Relaxed structures: Cd2Hg3Zn2Te7

In Cd2Hg3Zn2Te7, one Te atom in 21 (site 3 of 7) was replaced by Cl, Se or Bi. All runs used one cell of 42 atoms, in which the atoms and the lattice relaxed.

Cd2Hg3Zn2Te7 (Cm), relaxed in revPBE0:
{"group": "Cm", "cell": {"a": 7.941, "b": 4.584, "c": 26.416, "beta": 95.75}, "sites": [["Cd", "2a", 0.2838, 0, 0.8513], ["Cd", "2a", 0.3573, 0.5, 0.5719], ["Hg", "2a", 0.2152, 0.5, 0.1455], ["Hg", "2a", 0.4309, 0, 0.2927], ["Hg", "2a", 0.4996, 0.5, 0.9986], ["Te", "2a", 0.0356, 0, 0.1067], ["Te", "2a", 0.1043, 0.5, 0.8128], ["Te", "2a", 0.1777, 0, 0.5332], ["Te", "2a", 0.2512, 0.5, 0.2537], ["Te", "2a", 0.3199, 0, 0.9598], ["Te", "2a", 0.3935, 0.5, 0.6806], ["Te", "2a", 0.467, 0, 0.4012], ["Zn", "2a", 0.0703, 0.5, 0.7108], ["Zn", "2a", 0.1437, 0, 0.4311]]}

Cl substituting for Te (site 3 of 7) in Cd2Hg3Zn2Te7 (Cm), 1 in 21, relaxed in r2SCAN:
42
Lattice="6.9473 -4.0124 -0.0151 0.0072 -8.0122 0.0099 0.0757 2.7048 -25.8327" pbc="T T T"
Hg 6.979 -1.325 -25.768
Hg 4.688 -5.292 -25.725
Hg 2.391 -1.323 -25.724
Te 4.7 -7.975 -24.825
Te 2.36 -3.991 -24.818
Te 7.021 -3.988 -24.836
Cd 4.705 -7.98 -21.993
Cd 2.382 -3.976 -21.987
Cd 0.071 0.037 -21.988
Te 2.396 -6.644 -21.017
Te 0.073 -2.633 -21.021
Te 4.703 -2.641 -21.04
Zn 2.404 -6.64 -18.365
Zn 0.08 -2.627 -18.369
Zn 4.715 -2.64 -18.387
Te 2.4 -1.297 -17.658
Te 0.091 -5.303 -17.648
Te 4.718 -5.306 -17.644
Cd 6.979 -9.32 -14.866
Cd 2.365 -1.343 -14.861
Cd 4.797 -5.259 -14.837
Te 4.687 -7.958 -13.861
Te 2.403 -4.01 -13.86
Te 0.121 0.06 -13.794
Zn 5.375 -8.319 -11.41
Zn 2.434 -3.231 -11.409
Zn 6.948 -4.021 -11.176
Te 4.753 -2.62 -10.36
Te 0.123 -2.609 -10.348
Cl 1.8 -6.984 -10.222
Hg 6.941 -6.724 -7.41
Hg 4.597 -2.66 -7.407
Hg 2.198 -6.761 -7.131
Te 4.58 -5.381 -6.723
Te 6.88 -9.356 -6.502
Te 2.283 -1.418 -6.493
Hg 4.605 -5.354 -3.829
Hg 6.9 -9.357 -3.543
Hg 2.29 -1.375 -3.529
Te 4.596 -7.983 -2.772
Te 2.322 -4.062 -2.77
Te 6.89 -4.047 -2.809

Cl substituting for Te (site 3 of 7) in Cd2Hg3Zn2Te7 (Cm), 1 in 21, relaxed in PBEsol:
42
Lattice="6.8812 -3.9784 -0.0152 0.0065 -7.9454 0.0128 0.0819 2.6923 -25.5317" pbc="T T T"
Hg 6.921 -1.307 -25.466
Hg 4.65 -5.245 -25.426
Hg 2.373 -1.304 -25.427
Te 4.66 -7.901 -24.529
Te 2.344 -3.949 -24.526
Te 6.96 -3.946 -24.54
Cd 4.665 -7.907 -21.724
Cd 2.365 -3.936 -21.721
Cd 0.077 0.043 -21.719
Te 2.379 -6.58 -20.768
Te 0.079 -2.604 -20.773
Te 4.664 -2.61 -20.794
Zn 4.675 -2.609 -18.158
Zn 2.387 -6.575 -18.131
Zn 0.086 -2.598 -18.138
Te 2.383 -1.277 -17.459
Te 0.095 -5.25 -17.447
Te 4.68 -5.251 -17.443
Cd 6.913 -9.235 -14.684
Cd 4.765 -5.203 -14.657
Cd 2.347 -1.329 -14.681
Te 4.642 -7.878 -13.714
Te 2.386 -3.975 -13.713
Te 0.134 0.073 -13.628
Zn 5.324 -8.234 -11.278
Zn 2.419 -3.203 -11.278
Zn 6.893 -3.976 -11.03
Te 0.127 -2.57 -10.213
Te 4.722 -2.591 -10.227
Cl 1.805 -6.911 -10.062
Hg 6.862 -6.667 -7.331
Hg 4.544 -2.654 -7.331
Hg 2.176 -6.698 -7.119
Te 4.53 -5.338 -6.612
Te 6.81 -9.28 -6.435
Te 2.256 -1.396 -6.431
Hg 4.551 -5.321 -3.744
Hg 6.842 -9.286 -3.539
Hg 2.263 -1.356 -3.533
Te 6.824 -4.011 -2.774
Te 4.555 -7.932 -2.738
Te 2.291 -4.016 -2.738

Se substituting for Te (site 3 of 7) in Cd2Hg3Zn2Te7 (Cm), 1 in 21, relaxed in r2SCAN:
42
Lattice="6.7957 -3.9239 0.0001 0 -7.8479 0.0001 -0.0002 2.6162 -26.0609" pbc="T T T"
Hg 4.533 -5.234 -26.041
Hg 2.265 -1.307 -26.041
Hg 6.793 -1.31 -26.041
Te 4.53 -7.848 -24.984
Te 2.265 -3.925 -24.992
Te 0.001 0 -24.984
Cd 4.529 -7.847 -22.162
Cd 2.266 -3.926 -22.17
Cd 0.002 0.001 -22.162
Te 2.266 -6.538 -21.13
Te 0.001 -2.617 -21.139
Te 4.53 -2.616 -21.139
Zn 2.265 -6.539 -18.482
Zn 0.001 -2.616 -18.494
Zn 4.53 -2.616 -18.494
Te 6.791 -9.153 -17.709
Te 4.535 -5.23 -17.709
Te 2.265 -1.312 -17.709
Cd 6.785 -9.15 -14.88
Cd 4.541 -5.226 -14.88
Cd 2.265 -1.319 -14.88
Te 4.514 -7.838 -13.848
Te 2.265 -3.943 -13.848
Te 0.017 0.01 -13.848
Zn 4.419 -7.783 -11.198
Zn 2.265 -4.052 -11.199
Zn 0.111 0.065 -11.199
Se 2.265 -6.539 -10.505
Te 0 -2.615 -10.496
Te 4.53 -2.615 -10.496
Hg 2.264 -6.54 -7.785
Hg -0.001 -2.615 -7.681
Hg 4.529 -2.615 -7.681
Te 0.018 -5.242 -6.664
Te 4.511 -5.242 -6.664
Te 2.264 -1.285 -6.663
Hg 0.026 -5.247 -3.845
Hg 4.505 -5.247 -3.845
Hg 2.265 -1.279 -3.843
Te 4.547 -7.857 -2.795
Te 2.265 -3.905 -2.795
Te 6.779 -3.933 -2.795

Se substituting for Te (site 3 of 7) in Cd2Hg3Zn2Te7 (Cm), 1 in 21, relaxed in PBEsol:
42
Lattice="6.7343 -3.8888 -0.0001 -0.0001 -7.7778 0 0.0003 2.5924 -25.8349" pbc="T T T"
Hg 4.493 -5.187 -25.807
Hg 2.245 -1.295 -25.807
Hg 6.731 -1.298 -25.807
Te 4.489 -7.777 -24.765
Te 2.245 -3.89 -24.775
Te 0.001 0 -24.765
Cd 4.487 -7.777 -21.966
Cd 2.244 -3.892 -21.975
Cd 0.002 0.001 -21.966
Te 0.001 -2.593 -20.958
Te 4.488 -2.593 -20.958
Te 2.244 -6.48 -20.948
Zn 2.244 -6.481 -18.313
Zn 0 -2.593 -18.326
Zn 4.488 -2.593 -18.326
Te 6.729 -9.072 -17.559
Te 4.494 -5.183 -17.559
Te 2.244 -1.301 -17.559
Cd 6.725 -9.069 -14.757
Cd 4.499 -5.18 -14.757
Cd 2.245 -1.307 -14.757
Te 4.474 -7.769 -13.734
Te 2.245 -3.907 -13.734
Te 0.016 0.009 -13.734
Zn 4.382 -7.716 -11.103
Zn 2.245 -4.014 -11.103
Zn 0.108 0.062 -11.102
Se 2.245 -6.481 -10.415
Te 0.001 -2.592 -10.41
Te 4.49 -2.592 -10.41
Hg 2.246 -6.482 -7.733
Hg 0.001 -2.593 -7.619
Hg 4.491 -2.593 -7.619
Te 0.021 -5.197 -6.603
Te 4.47 -5.197 -6.603
Te 2.246 -1.273 -6.602
Hg 0.02 -5.196 -3.812
Hg 4.47 -5.196 -3.812
Hg 2.245 -1.274 -3.811
Te 4.504 -7.785 -2.765
Te 2.245 -3.873 -2.765
Te 6.721 -3.896 -2.765

Se substituting for Te (site 3 of 7) in Cd2Hg3Zn2Te7 (Cm), 1 in 21, relaxed in revPBE0:
42
Lattice="6.8547 -3.9579 0.0001 0.0001 -7.9155 0.0002 -0.0001 2.639 -26.2221" pbc="T T T"
Hg 4.572 -5.278 -26.206
Hg 2.285 -1.319 -26.205
Hg 6.854 -1.32 -26.205
Te 4.57 -7.916 -25.17
Te 2.285 -3.958 -25.176
Te 0.001 0 -25.17
Cd 4.569 -7.915 -22.321
Cd 2.286 -3.96 -22.325
Cd 0.002 0.001 -22.321
Te 2.286 -6.596 -21.293
Te 0.002 -2.639 -21.301
Te 4.57 -2.639 -21.301
Zn 2.286 -6.596 -18.613
Zn 0.001 -2.639 -18.623
Zn 4.57 -2.639 -18.623
Te 6.852 -9.232 -17.819
Te 4.575 -5.275 -17.819
Te 2.286 -1.323 -17.819
Cd 6.847 -9.23 -14.965
Cd 4.578 -5.272 -14.965
Cd 2.285 -1.327 -14.965
Te 4.555 -7.906 -13.936
Te 2.285 -3.975 -13.937
Te 0.015 0.01 -13.937
Zn 4.456 -7.849 -11.256
Zn 2.284 -4.087 -11.256
Zn 0.112 0.066 -11.256
Se 2.284 -6.595 -10.526
Te 6.854 -6.595 -10.53
Te 4.569 -2.637 -10.53
Hg 2.284 -6.596 -7.779
Hg 6.854 -6.595 -7.701
Hg 4.568 -2.638 -7.701
Te 0.013 -5.284 -6.695
Te 4.554 -5.284 -6.695
Te 2.284 -1.302 -6.695
Hg 0.018 -5.288 -3.853
Hg 4.551 -5.288 -3.852
Hg 2.285 -1.299 -3.852
Te 4.581 -7.922 -2.823
Te 6.843 -3.965 -2.823
Te 2.285 -3.945 -2.823

Bi substituting for Te (site 3 of 7) in Cd2Hg3Zn2Te7 (Cm), 1 in 21, relaxed in r2SCAN:
42
Lattice="6.809 -3.9319 -0.0068 -0.0001 -7.8639 -0.0138 -0.0001 2.576 -26.2058" pbc="T T T"
Hg 0.002 -5.285 -26.178
Hg 4.535 -5.285 -26.177
Hg 2.268 -1.349 -26.169
Te 4.541 -7.908 -25.125
Te 2.269 -3.972 -25.112
Te 6.805 -3.975 -25.118
Cd 4.541 -7.899 -22.295
Cd 2.269 -3.962 -22.283
Cd 6.805 -3.967 -22.288
Te 2.268 -6.589 -21.287
Te 6.807 -6.587 -21.273
Te 4.539 -2.655 -21.266
Zn 2.269 -6.589 -18.633
Zn 6.808 -6.587 -18.615
Zn 4.539 -2.655 -18.608
Te 0.005 -5.281 -17.854
Te 4.532 -5.281 -17.854
Te 2.269 -1.342 -17.843
Cd 0.027 -5.29 -15.012
Cd 4.513 -5.29 -15.013
Cd 2.27 -1.316 -15
Te 4.568 -7.914 -13.994
Te 6.78 -3.982 -13.988
Te 2.27 -3.939 -13.977
Zn 4.576 -7.905 -11.31
Zn 6.774 -3.973 -11.304
Zn 2.271 -3.911 -11.29
Bi 2.27 -6.583 -10.726
Te 0.001 -2.644 -10.514
Te 4.54 -2.644 -10.514
Hg 2.271 -6.539 -7.961
Hg 0 -2.634 -7.67
Hg 4.542 -2.634 -7.669
Te 2.271 -1.279 -6.651
Te 0.03 -5.271 -6.636
Te 4.512 -5.271 -6.636
Hg 6.78 -9.158 -3.856
Hg 2.27 -1.345 -3.867
Hg 4.569 -5.227 -3.849
Te 4.518 -7.858 -2.777
Te 2.27 -3.95 -2.771
Te 0.022 0.006 -2.763

Bi substituting for Te (site 3 of 7) in Cd2Hg3Zn2Te7 (Cm), 1 in 21, relaxed in PBEsol:
42
Lattice="6.7541 -3.9004 -0.0089 0 -7.8009 -0.0181 -0.0004 2.5404 -25.8994" pbc="T T T"
Hg 0.003 -5.256 -25.873
Hg 4.498 -5.256 -25.873
Hg 2.251 -1.351 -25.863
Te 4.505 -7.858 -24.843
Te 2.251 -3.953 -24.828
Te 6.751 -3.957 -24.834
Cd 4.505 -7.849 -22.041
Cd 2.25 -3.943 -22.027
Cd 6.75 -3.948 -22.032
Te 2.25 -6.551 -21.047
Te 6.753 -6.548 -21.032
Te 4.502 -2.648 -21.023
Zn 2.251 -6.549 -18.412
Zn 6.753 -6.547 -18.394
Zn 4.502 -2.647 -18.385
Te 0.005 -5.251 -17.652
Te 4.496 -5.251 -17.652
Te 2.251 -1.344 -17.637
Cd 0.027 -5.258 -14.842
Cd 4.476 -5.258 -14.842
Cd 2.251 -1.318 -14.826
Te 4.53 -7.861 -13.838
Te 6.726 -3.961 -13.829
Te 2.251 -3.92 -13.814
Zn 4.542 -7.848 -11.18
Zn 2.252 -3.882 -11.152
Zn 6.715 -3.948 -11.171
Bi 2.252 -6.537 -10.597
Te 0.001 -2.628 -10.4
Te 4.503 -2.628 -10.4
Hg 2.252 -6.492 -7.832
Hg -0.001 -2.616 -7.588
Hg 4.504 -2.616 -7.587
Te 0.027 -5.231 -6.572
Te 4.477 -5.231 -6.572
Te 2.252 -1.274 -6.583
Hg 6.734 -9.088 -3.812
Hg 4.523 -5.187 -3.803
Hg 2.252 -1.323 -3.816
Te 4.485 -7.795 -2.756
Te 2.251 -3.913 -2.747
Te 0.018 0.005 -2.738
